Relaxed structures: ScMn4Al8

In ScMn4Al8, one Al atom in 16 (12-fold site) was replaced by Zn or Tl. All runs used one cell of 26 atoms, in which the atoms and the lattice relaxed.

ScMn4Al8 (C2/m), relaxed in r2SCAN (our DFT code):
{"group": "C2/m", "cell": {"a": 9.924, "b": 8.661, "c": 4.848, "beta": 119.22}, "sites": [["Al", "4g", 0, 0.3397, 0], ["Al", "4h", 0, 0.215, 0.5], ["Al", "4i", 0.1603, 0.5, 0.6604], ["Al", "4i", 0.215, 0, 0.715], ["Mn", "4e", 0.25, 0.25, 0], ["Mn", "4f", 0.25, 0.25, 0.5], ["Sc", "2a", 0, 0, 0]]}

ScMn4Al8 (C2/m), relaxed in PBEsol (our DFT code):
{"group": "C2/m", "cell": {"a": 9.902, "b": 8.626, "c": 4.864, "beta": 119.4}, "sites": [["Al", "4g", 0, 0.3373, 0], ["Al", "4h", 0, 0.2151, 0.5], ["Al", "4i", 0.1626, 0.5, 0.6627], ["Al", "4i", 0.2151, 0, 0.7151], ["Mn", "4e", 0.25, 0.25, 0], ["Mn", "4f", 0.25, 0.25, 0.5], ["Sc", "2a", 0, 0, 0]]}

ScMn4Al8 (C2/m), relaxed in optPBE-vdW (VASP):
{"group": "C2/m", "cell": {"a": 10.002, "b": 8.71, "c": 4.918, "beta": 119.44}, "sites": [["Al", "4g", 0, 0.3375, 0], ["Al", "4h", 0, 0.2152, 0.5], ["Al", "4i", 0.1625, 0.5, 0.6625], ["Al", "4i", 0.2152, 0, 0.7152], ["Mn", "4e", 0.25, 0.25, 0], ["Mn", "4f", 0.25, 0.25, 0.5], ["Sc", "2a", 0, 0, 0]]}

ScMn4Al8 (C2/m), relaxed in r2SCAN+SOC (our DFT code):
{"group": "C2/m", "cell": {"a": 9.923, "b": 8.661, "c": 4.846, "beta": 119.22}, "sites": [["Al", "4g", 0, 0.3395, 0], ["Al", "4h", 0, 0.2147, 0.5], ["Al", "4i", 0.1606, 0.5, 0.6606], ["Al", "4i", 0.2148, 0, 0.7148], ["Mn", "4e", 0.25, 0.25, 0], ["Mn", "4f", 0.25, 0.25, 0.5], ["Sc", "2a", 0, 0, 0]]}

ScMn4Al8 (C2/m), relaxed in HSE06 (our DFT code):
{"group": "C2/m", "cell": {"a": 9.911, "b": 8.667, "c": 4.81, "beta": 119.02}, "sites": [["Al", "4g", 0, 0.3401, 0], ["Al", "4h", 0, 0.2135, 0.5], ["Al", "4i", 0.1599, 0.5, 0.6599], ["Al", "4i", 0.2136, 0, 0.7136], ["Mn", "4e", 0.25, 0.25, 0], ["Mn", "4f", 0.25, 0.25, 0.5], ["Sc", "2a", 0, 0, 0]]}

Zn substituting for Al (12-fold site) in ScMn4Al8 (C2/m), 1 in 16, relaxed in r2SCAN (our DFT code):
26
Lattice="4.3192 4.3372 2.4203 4.3192 -4.3372 2.4203 4.3208 -4.3372 -7.2639" pbc="T T T"
Mn 6.48 -6.487 -6.036
Mn 6.48 -2.188 -6.036
Al 6.173 -4.337 -4.84
Al 4.311 -2.472 -4.844
Mn 6.48 -6.507 -3.652
Mn 6.48 -2.168 -3.652
Al 10.037 -4.337 -2.463
Al 7.258 -4.337 -2.428
Al 8.631 -1.865 -2.423
Al 4.326 -1.392 -2.421
Al 6.763 0 -2.422
Mn 6.476 -2.168 -1.192
Mn 2.155 -2.149 -1.228
Mn 6.476 2.168 -1.192
Al 6.19 -4.337 -0.005
Al 8.646 -2.945 -0.001
Al 4.297 -2.487 0
Sc 0.014 0 0.005
Al 2.938 0 0.006
Al 5.709 0 0.039
Sc 8.633 0 -0.006
Mn 6.475 -2.188 1.192
Al 8.617 -1.85 2.42
Al 4.341 -1.39 2.419
Zn 6.783 0 2.42
Al 4.341 1.39 2.419

Zn substituting for Al (12-fold site) in ScMn4Al8 (C2/m), 1 in 16, relaxed in PBEsol (our DFT code):
26
Lattice="4.3015 4.3179 2.4286 4.3015 -4.3179 2.4286 4.303 -4.3179 -7.2885" pbc="T T T"
Mn 6.453 -6.458 -6.061
Mn 6.453 -2.178 -6.061
Al 6.149 -4.318 -4.857
Al 4.294 -2.461 -4.86
Mn 6.454 -6.477 -3.661
Mn 6.454 -2.159 -3.661
Al 10.017 -4.318 -2.472
Al 7.21 -4.318 -2.437
Al 8.595 -1.857 -2.431
Al 4.308 -1.407 -2.428
Al 6.735 0 -2.43
Mn 6.448 -2.16 -1.2
Mn 2.144 -2.139 -1.228
Mn 6.448 2.16 -1.2
Al 6.169 -4.318 -0.004
Al 8.61 -2.911 0.001
Al 4.278 -2.484 0
Sc 0.017 0 0.006
Al 2.91 0 0.006
Al 5.706 0 0.04
Sc 8.602 0 -0.007
Mn 6.446 -2.179 1.2
Al 8.579 -1.834 2.428
Al 4.323 -1.404 2.426
Zn 6.75 0 2.428
Al 4.323 1.404 2.426

Zn substituting for Al (12-fold site) in ScMn4Al8 (C2/m), 1 in 16, relaxed in optPBE-vdW (VASP):
26
Lattice="4.3437 4.3646 2.4578 4.3437 -4.3646 2.4578 4.3454 -4.3646 -7.3763" pbc="T T T"
Mn 6.515 -6.523 -6.131
Mn 6.515 -2.207 -6.131
Al 6.212 -4.365 -4.914
Al 4.335 -2.486 -4.918
Mn 6.516 -6.546 -3.706
Mn 6.516 -2.183 -3.706
Sc 4.344 -4.365 -2.467
Al 7.282 -4.365 -2.465
Al 10.109 -4.365 -2.498
Al 8.678 -1.879 -2.46
Al 4.351 -1.42 -2.46
Al 6.798 0 -2.459
Mn 2.165 -2.158 -1.247
Mn 6.512 -2.183 -1.213
Mn 6.512 2.183 -1.213
Al 6.225 -4.365 -0.006
Al 8.694 -2.945 -0.003
Al 4.321 -2.494 -0.001
Sc 0.017 0 0.008
Al 2.937 0 0.005
Al 5.759 0 0.037
Mn 6.509 -2.207 1.211
Al 8.665 -1.87 2.457
Al 4.366 -1.42 2.459
Zn 6.829 0 2.457
Al 4.366 1.42 2.459

Zn substituting for Al (12-fold site) in ScMn4Al8 (C2/m), 1 in 16, relaxed in r2SCAN+SOC (our DFT code):
26
Lattice="4.3178 4.3357 2.4218 4.3178 -4.3357 2.4218 4.3191 -4.3357 -7.2677" pbc="T T T"
Mn 6.48 -6.485 -6.036
Mn 6.48 -2.186 -6.036
Al 6.17 -4.336 -4.842
Al 4.309 -2.472 -4.846
Mn 6.479 -6.505 -3.656
Mn 6.479 -2.167 -3.656
Al 10.033 -4.336 -2.463
Al 7.253 -4.336 -2.43
Al 8.627 -1.863 -2.424
Al 4.326 -1.393 -2.423
Al 6.762 0 -2.423
Mn 6.473 -2.167 -1.191
Mn 2.155 -2.148 -1.231
Mn 6.473 2.167 -1.191
Al 6.19 -4.336 -0.005
Al 8.644 -2.943 -0.002
Al 4.295 -2.484 0
Sc 0.012 0 0.006
Al 2.932 0 0.006
Al 5.708 0 0.038
Sc 8.63 0 -0.007
Mn 6.473 -2.187 1.19
Al 8.613 -1.852 2.422
Al 4.342 -1.392 2.422
Zn 6.779 0 2.421
Al 4.342 1.392 2.422

Zn substituting for Al (12-fold site) in ScMn4Al8 (C2/m), 1 in 16, relaxed in HSE06 (our DFT code):
26
Lattice="4.3195 4.3474 2.4042 4.3195 -4.3474 2.4042 4.3208 -4.3474 -7.2146" pbc="T T T"
Mn 6.489 -6.502 -5.976
Mn 6.489 -2.193 -5.976
Al 6.168 -4.347 -4.803
Al 4.317 -2.491 -4.809
Mn 6.488 -6.526 -3.637
Mn 6.488 -2.168 -3.637
Al 7.259 -4.347 -2.411
Al 10.029 -4.347 -2.444
Sc 12.947 -4.347 -2.4
Al 8.636 -1.857 -2.405
Al 4.325 -1.389 -2.411
Al 6.766 0 -2.406
Mn 2.165 -2.156 -1.239
Mn 6.483 -2.166 -1.173
Mn 6.483 2.166 -1.173
Al 6.179 -4.347 -0.008
Al 8.644 -2.958 -0.007
Al 4.304 -2.483 -0.002
Al 2.93 0 0.006
Al 5.702 0 0.04
Sc 8.601 0 -0.006
Mn 6.484 -2.191 1.165
Al 8.624 -1.865 2.402
Al 4.347 -1.395 2.408
Zn 6.784 0 2.405
Al 4.347 1.395 2.408

Tl substituting for Al (12-fold site) in ScMn4Al8 (C2/m), 1 in 16, relaxed in r2SCAN (our DFT code):
26
Lattice="4.3426 4.3893 2.4386 4.3426 -4.3893 2.4386 4.3473 -4.3893 -7.324" pbc="T T T"
Sc 4.397 -4.389 -7.278
Mn 6.504 -6.525 -6.051
Mn 6.504 -2.254 -6.051
Al 8.677 -5.824 -4.855
Al 6.196 -4.389 -4.87
Al 8.677 -2.955 -4.855
Al 4.329 -2.508 -4.88
Mn 6.508 -2.198 -3.685
Mn 2.169 -2.19 -3.648
Sc 4.378 -4.389 -2.488
Al 4.351 -1.407 -2.471
Al 6.832 0 -2.451
Al 7.299 -4.389 -2.446
Al 10.047 -4.389 -2.386
Al 8.672 -1.881 -2.441
Mn 2.164 -2.133 -1.27
Mn 6.512 -2.199 -1.209
Mn 10.85 -2.191 -1.246
Al 5.736 0 -0.068
Al 6.17 -4.389 -0.018
Al 8.694 -2.983 -0.032
Al 4.354 -2.359 -0.003
Al 2.931 0 0.001
Mn 6.506 -2.256 1.169
Al 8.697 -2.03 2.436
Tl 6.936 0 2.441

Tl substituting for Al (12-fold site) in ScMn4Al8 (C2/m), 1 in 16, relaxed in PBEsol (our DFT code):
26
Lattice="4.3232 4.3714 2.447 4.3232 -4.3714 2.447 4.3274 -4.3714 -7.3485" pbc="T T T"
Sc 4.371 -4.371 -7.302
Mn 6.474 -6.496 -6.076
Mn 6.474 -2.247 -6.076
Al 8.643 -5.825 -4.872
Al 6.178 -4.371 -4.883
Al 8.643 -2.918 -4.872
Al 4.312 -2.497 -4.894
Mn 6.479 -2.193 -3.685
Sc 4.363 -4.371 -2.494
Al 4.331 -1.418 -2.479
Al 6.8 0 -2.456
Al 7.255 -4.371 -2.448
Al 10.02 -4.371 -2.392
Al 8.636 -1.875 -2.447
Mn 2.152 -2.125 -1.276
Mn 6.482 -6.55 -1.218
Mn 6.482 -2.193 -1.218
Mn 10.802 -2.179 -1.238
Al 5.729 0 -0.067
Al 6.134 -4.371 -0.021
Al 8.654 -2.953 -0.032
Al 4.33 -2.346 -0.007
Al 2.898 0 -0.004
Mn 6.475 -2.246 1.171
Al 8.653 -2.026 2.44
Tl 6.899 0 2.449

Tl substituting for Al (12-fold site) in ScMn4Al8 (C2/m), 1 in 16, relaxed in optPBE-vdW (VASP):
26
Lattice="4.3665 4.4225 2.4755 4.3665 -4.4225 2.4755 4.3721 -4.4225 -7.4364" pbc="T T T"
Sc 4.415 -4.422 -7.381
Mn 6.54 -6.566 -6.144
Mn 6.54 -2.279 -6.144
Al 4.354 -2.53 -4.952
Al 8.73 -5.897 -4.924
Al 6.242 -4.422 -4.941
Al 8.73 -2.948 -4.924
Mn 6.544 -2.218 -3.734
Sc 4.413 -4.422 -2.532
Al 7.334 -4.422 -2.479
Al 8.721 -1.892 -2.477
Al 4.374 -1.436 -2.515
Al 6.87 0 -2.489
Al 10.11 -4.422 -2.414
Mn 10.911 -2.204 -1.258
Mn 2.173 -2.142 -1.294
Mn 6.546 -6.626 -1.233
Mn 6.546 -2.219 -1.233
Al 5.789 0 -0.079
Al 6.192 -4.422 -0.023
Al 8.741 -2.986 -0.039
Al 4.375 -2.35 -0.006
Al 2.926 0 -0.005
Mn 6.539 -2.281 1.182
Al 8.741 -2.073 2.47
Tl 6.982 0 2.477

Tl substituting for Al (12-fold site) in ScMn4Al8 (C2/m), 1 in 16, relaxed in r2SCAN+SOC (our DFT code):
26
Lattice="4.3433 4.3886 2.4363 4.3433 -4.3886 2.4363 4.3482 -4.3886 -7.3176" pbc="T T T"
Sc 4.396 -4.389 -7.274
Mn 6.506 -6.526 -6.046
Mn 6.506 -2.251 -6.046
Al 8.679 -5.82 -4.851
Al 6.197 -4.389 -4.865
Al 8.679 -2.958 -4.851
Al 4.33 -2.507 -4.875
Mn 6.509 -2.198 -3.682
Mn 2.169 -2.189 -3.642
Sc 4.378 -4.389 -2.484
Al 4.354 -1.402 -2.468
Al 7.302 -4.389 -2.444
Al 10.048 -4.389 -2.386
Al 8.674 -1.882 -2.439
Al 6.834 0 -2.448
Mn 2.164 -2.135 -1.271
Mn 6.513 -2.199 -1.205
Mn 10.853 -2.191 -1.245
Al 5.733 0 -0.066
Al 6.176 -4.389 -0.019
Al 8.697 -2.987 -0.032
Al 4.353 -2.361 -0.004
Al 2.934 0 0.001
Mn 6.507 -2.254 1.165
Al 8.696 -2.028 2.432
Tl 6.936 0 2.438

Tl substituting for Al (12-fold site) in ScMn4Al8 (C2/m), 1 in 16, relaxed in HSE06 (our DFT code):
26
Lattice="4.3373 4.3917 2.4299 4.3373 -4.3917 2.4299 4.3415 -4.3917 -7.2969" pbc="T T T"
Sc 4.377 -4.392 -7.249
Mn 6.504 -6.532 -6.007
Mn 6.504 -2.252 -6.007
Al 4.33 -2.518 -4.86
Al 8.67 -5.836 -4.831
Al 6.189 -4.392 -4.849
Al 8.67 -2.947 -4.831
Mn 6.507 -2.197 -3.682
Mn 2.174 -2.198 -3.613
Sc 4.345 -4.392 -2.48
Al 4.348 -1.407 -2.466
Al 7.287 -4.392 -2.431
Al 10.037 -4.392 -2.372
Al 8.667 -1.874 -2.43
Al 6.831 0 -2.441
Mn 10.845 -2.195 -1.252
Mn 2.167 -2.143 -1.294
Mn 6.511 -2.193 -1.183
Al 5.723 0 -0.072
Al 6.159 -4.392 -0.022
Al 8.685 -2.985 -0.036
Al 4.344 -2.366 -0.004
Al 2.922 0 -0.007
Mn 6.505 -2.249 1.136
Al 8.682 -2.025 2.426
Tl 6.899 0 2.432
